Relaxed structures: Na5InSe2S2

A uniaxial stress strained Na5InSe2S2 along [001]. Positive strain is tensile. Indices refer to the conventional cell of the ordered crystal (P21). The atoms and the rest of the lattice relaxed, so that the only stress is the imposed one.

Na5InSe2S2 (P21), -1% uniaxial strain along [001], relaxed in PBEsol (VASP):
{"group": "P2_1", "cell": {"a": 6.829, "b": 9.155, "c": 7.818, "beta": 90.51}, "sites": [["In", "2a", 0.3628, 0.747, 0.1742], ["Na", "2a", 0.0054, 0.0068, 0.9887], ["Na", "2a", 0.012, 0.2398, 0.5293], ["Na", "2a", 0.3245, 0.257, 0.1623], ["Na", "2a", 0.3368, 0.5083, 0.6628], ["Na", "2a", 0.3534, 0.9881, 0.6688], ["S", "2a", 0.2351, 0.5247, 0.3198], ["S", "2a", 0.2743, 0.248, 0.8188], ["Se", "2a", 0.225, 0.9805, 0.3244], ["Se", "2a", 0.2265, 0.7498, 0.863]]}

Na5InSe2S2 (P21), -0.5% uniaxial strain along [001], relaxed in PBEsol (VASP):
{"group": "P2_1", "cell": {"a": 6.822, "b": 9.125, "c": 7.858, "beta": 90.3}, "sites": [["In", "2a", 0.3627, 0.7469, 0.1751], ["Na", "2a", 0.0057, 0.0068, 0.9887], ["Na", "2a", 0.0147, 0.2402, 0.53], ["Na", "2a", 0.3243, 0.2571, 0.1607], ["Na", "2a", 0.3364, 0.5091, 0.6624], ["Na", "2a", 0.3532, 0.9872, 0.6681], ["S", "2a", 0.2345, 0.5241, 0.3208], ["S", "2a", 0.2741, 0.2479, 0.8187], ["Se", "2a", 0.2247, 0.9811, 0.3252], ["Se", "2a", 0.2274, 0.7497, 0.8655]]}

Na5InSe2S2 (P21), +0.5% uniaxial strain along [001], relaxed in PBEsol (VASP):
{"group": "P2_1", "cell": {"a": 6.806, "b": 9.07, "c": 7.937, "beta": 90.09}, "sites": [["In", "2a", 0.3627, 0.2533, 0.8236], ["Na", "2a", 0.0058, 0.9933, 0.011], ["Na", "2a", 0.0188, 0.7594, 0.4685], ["Na", "2a", 0.3238, 0.7429, 0.8418], ["Na", "2a", 0.3352, 0.4895, 0.3382], ["Na", "2a", 0.3525, 0.0142, 0.3328], ["S", "2a", 0.2337, 0.4769, 0.6777], ["S", "2a", 0.2733, 0.7521, 0.181], ["Se", "2a", 0.2244, 0.018, 0.6733], ["Se", "2a", 0.2293, 0.2504, 0.1301]]}

Na5InSe2S2 (P21), +1% uniaxial strain along [001], relaxed in PBEsol (VASP):
{"group": "P2_1", "cell": {"a": 6.8, "b": 9.046, "c": 7.977, "beta": 90.26}, "sites": [["In", "2a", 0.3628, 0.2534, 0.8229], ["Na", "2a", 0.0058, 0.9934, 0.0109], ["Na", "2a", 0.0203, 0.7592, 0.4675], ["Na", "2a", 0.3235, 0.7429, 0.843], ["Na", "2a", 0.3346, 0.4888, 0.3384], ["Na", "2a", 0.3521, 0.0148, 0.3332], ["S", "2a", 0.2336, 0.4773, 0.6769], ["S", "2a", 0.2729, 0.7521, 0.1808], ["Se", "2a", 0.2244, 0.0176, 0.6726], ["Se", "2a", 0.2303, 0.2505, 0.1279]]}

Na5InSe2S2 (P21), +1% uniaxial strain along [001], other dimensions held, relaxed in PBEsol (VASP):
{"group": "P2_1", "cell": {"a": 6.813, "b": 9.098, "c": 7.976, "beta": 90.11}, "sites": [["In", "2a", 0.3626, 0.7468, 0.1765], ["Na", "2a", 0.006, 0.0069, 0.9889], ["Na", "2a", 0.0183, 0.24, 0.5335], ["Na", "2a", 0.3234, 0.2571, 0.1577], ["Na", "2a", 0.3345, 0.5106, 0.6619], ["Na", "2a", 0.3521, 0.9857, 0.6674], ["S", "2a", 0.2345, 0.5236, 0.3219], ["S", "2a", 0.2738, 0.2479, 0.8189], ["Se", "2a", 0.2251, 0.9816, 0.3266], ["Se", "2a", 0.2295, 0.7497, 0.8707]]}
